Crystal record: Hf4ZnAlO2 (P-6m2)

This crystal was derived from Hf4ZnAlN2 (P-6m2) by replacing N by O.

How was it computed?
The geometry is from r2SCAN (our DFT code, 500 eV cutoff) under symmetry constraints. Single-point runs followed with the hybrid HSE06 (our DFT code). Values from PBEsol (our DFT code) follow a separate relaxation.

Computing times, on virtual CPUs of a shared Intel Xeon server
Method | k-points | One run
r2SCAN (our DFT code) | 13×13×3 | 2.5 min on 1 CPU
r2SCAN (VASP) | 13×13×3 | not given
PBEsol (our DFT code) | 13×13×3 | 75 s on 1 CPU
SCAN+rVV10 (VASP) | 13×13×3 | not given
revTPSS (VASP) | 13×13×3 | not given
HSE06 (our DFT code) | 11×11×3 | 82 s on 8 CPUs
HISS+SOC (our DFT code) | 11×11×3 | 5.8 min on 16 CPUs
One run is the wall time to compute the 8-atom cell from scratch, at fixed geometry with those k-points, plus any analysis of its bands, orbitals and charges, which differs between methods.

A machine-learned potential finds that this structure, once disturbed, distorts and gains at least 15 meV per atom. HSE06 tends to make a metal's bands too wide and its moments too large, so a GGA is often nearer to measurement. The density of states is a broadened average over interpolated bands, and can be 20% or more from the value at the Fermi level itself.

What does the calculation predict?
Property | Method and value
Formation energy (eV/atom) | r2SCAN gives −1.310, PBEsol gives −1.273
Volume per atom (Å³) | r2SCAN gives 15.36, PBEsol gives 15.22
Bulk modulus (GPa) | PBEsol gives 151
Density of states at E_F (states/eV per atom) | r2SCAN gives 0.68, HSE06 gives 0.57, PBEsol gives 0.73
Shear modulus (GPa) | PBEsol gives 57
Debye temperature from elasticity (K) | PBEsol gives 300

It has no band gap in r2SCAN, and the states at the Fermi level are mainly Hf d. It has none in HSE06 or HISS+SOC either. The machine-learned potential SevenNet-0 has no result, as it relaxes the crystal to another structure.

What is known of its stability?
At 0 K, PBEsol finds no imaginary vibration at the zone centre.

Where are the atoms?
data_Hf4ZnAlO2
_symmetry_space_group_name_H-M 'P-6m2'
_symmetry_Int_Tables_number 187
_cell_length_a 3.082
_cell_length_b 3.082
_cell_length_c 14.933
_cell_angle_alpha 90
_cell_angle_beta 90
_cell_angle_gamma 120
loop_
_atom_site_label
_atom_site_fract_x
_atom_site_fract_y
_atom_site_fract_z
O1 0.3333 0.6667 0.2482
Al1 0 0 0.5
Zn1 0.6667 0.3333 0
Hf1 0.6667 0.3333 0.3466
Hf2 0 0 0.1506